Relaxed structures: HfThSi2O8

In HfThSi2O8, one O atom in 24 (site 1 of 2) was replaced by N, F or P. All runs used one cell of 36 atoms, in which the atoms and the lattice relaxed.

HfThSi2O8 (I-4m2), relaxed in PBEsol:
{"group": "I-4m2", "cell": {"a": 6.877, "c": 6.113}, "sites": [["Hf", "2b", 0, 0, 0.5], ["O", "8i", 0, 0.1722, 0.1837], ["O", "8i", 0, 0.3102, 0.5851], ["Si", "2a", 0, 0, 0], ["Si", "2d", 0, 0.5, 0.75], ["Th", "2c", 0, 0.5, 0.25]]}

N substituting for O (site 1 of 2) in HfThSi2O8 (I-4m2), 1 in 24, spin-polarized, relaxed in PBEsol:
36
Lattice="-6.8855 0 -0.0246 0 -6.8779 0 -3.4099 -3.4389 9.1846" pbc="T T T"
O -5.574 -3.439 0.496
O -1.297 -3.439 0.52
N -5.714 -6.878 1.144
O -1.199 -6.878 1.108
Th -3.435 -6.878 1.532
Si -6.878 -3.439 1.505
O -3.436 -4.622 1.927
O -3.436 -2.256 1.927
O -6.874 -4.742 2.519
O -6.874 -2.135 2.519
Hf -6.856 -6.878 3.056
Si -3.429 -3.439 3.052
O -4.717 -6.878 3.597
O -2.109 -6.878 3.576
O -4.614 -3.439 4.176
O -2.242 -3.439 4.173
Si -3.408 -6.878 4.592
Th -6.874 -3.439 4.58
O -6.848 -8.066 4.997
O -6.848 -5.689 4.997
O -3.404 -8.184 5.598
O -3.404 -5.572 5.598
Si -6.843 -6.878 6.116
Hf -3.436 -3.439 6.105
O -8.18 -3.439 6.631
O -5.572 -3.439 6.624
O -8.031 -6.878 7.236
O -5.661 -6.878 7.243
Th -3.403 -6.878 7.649
Si -6.874 -3.439 7.643
O -3.461 -9.132 8.024
O -3.461 -4.624 8.024
O -6.858 -9.01 8.652
O -6.858 -4.745 8.652
Si -3.439 -3.439 9.144
Hf -6.849 -6.878 9.171

F substituting for O (site 1 of 2) in HfThSi2O8 (I-4m2), 1 in 24, spin-polarized, relaxed in PBEsol:
36
Lattice="-6.8553 0 -0.0516 0 -6.8727 0 -3.3579 -3.4364 9.2581" pbc="T T T"
Hf -3.388 -3.436 -0.002
F -5.486 -6.873 0.276
O -5.532 -3.436 0.498
O -1.263 -3.436 0.562
O -1.026 -6.873 1.19
Si -6.819 -3.436 1.541
Th -3.403 -6.873 1.584
O -3.417 -4.624 1.955
O -3.417 -2.249 1.955
O -6.796 -4.742 2.556
O -6.796 -2.131 2.556
Si -3.419 -3.436 3.078
Hf -6.817 -6.873 3.201
O -4.685 -6.873 3.637
O -2.116 -6.873 3.601
O -4.6 -3.436 4.206
O -2.239 -3.436 4.207
Si -3.388 -6.873 4.643
Th -6.862 -3.436 4.621
O -6.791 -8.068 5.099
O -6.791 -5.678 5.099
O -3.361 -8.174 5.652
O -3.361 -5.571 5.652
Hf -3.458 -3.436 6.123
Si -6.763 -6.873 6.208
O -5.566 -3.436 6.635
O -8.155 -3.436 6.724
O -7.939 -6.873 7.34
O -5.578 -6.873 7.327
Th -3.335 -6.873 7.727
Si -6.822 -3.436 7.714
O -3.599 -9.11 8.026
O -3.599 -4.636 8.026
O -6.717 -9.008 8.741
O -6.717 -4.737 8.741
Si -3.534 -3.436 9.095

P substituting for O (site 1 of 2) in HfThSi2O8 (I-4m2), 1 in 24, spin-polarized, relaxed in PBEsol:
36
Lattice="-6.9746 0.0675 -0.093 0.0649 -6.8747 0.0036 -3.3341 -3.4105 9.2998" pbc="T T T"
Hf -3.476 -3.422 0.003
O -5.636 -3.488 0.494
O -1.242 -3.465 0.549
O -1.337 -6.369 0.625
P -5.846 -0.594 1.065
Th -3.205 -6.822 1.533
Si -6.946 -3.467 1.514
O -3.348 -2.218 1.934
O -3.483 -4.582 1.958
O -6.905 -4.743 2.594
O -6.985 -2.162 2.572
Si -3.413 -3.39 3.074
Hf -6.759 -6.758 3.334
O -4.602 -6.813 3.647
O -1.941 -6.829 3.627
O -2.218 -3.416 4.202
O -4.618 -3.35 4.191
Si -3.281 -6.819 4.63
Th -6.917 -3.36 4.652
O -6.847 -7.961 5.12
O -6.653 -5.592 5.176
O -3.28 -8.106 5.637
O -3.28 -5.53 5.634
Hf -3.436 -3.377 6.079
Si -6.761 -6.801 6.286
O -8.187 -3.476 6.655
O -5.628 -3.211 6.659
O -5.587 -6.937 7.405
O -7.984 -6.714 7.352
Si -6.908 -3.37 7.721
Th -3.295 -6.804 7.752
O -3.147 -9.076 7.896
O -3.74 -4.552 7.862
O -6.72 -4.689 8.715
O -6.988 -8.947 8.754
Si -3.54 -3.37 8.978
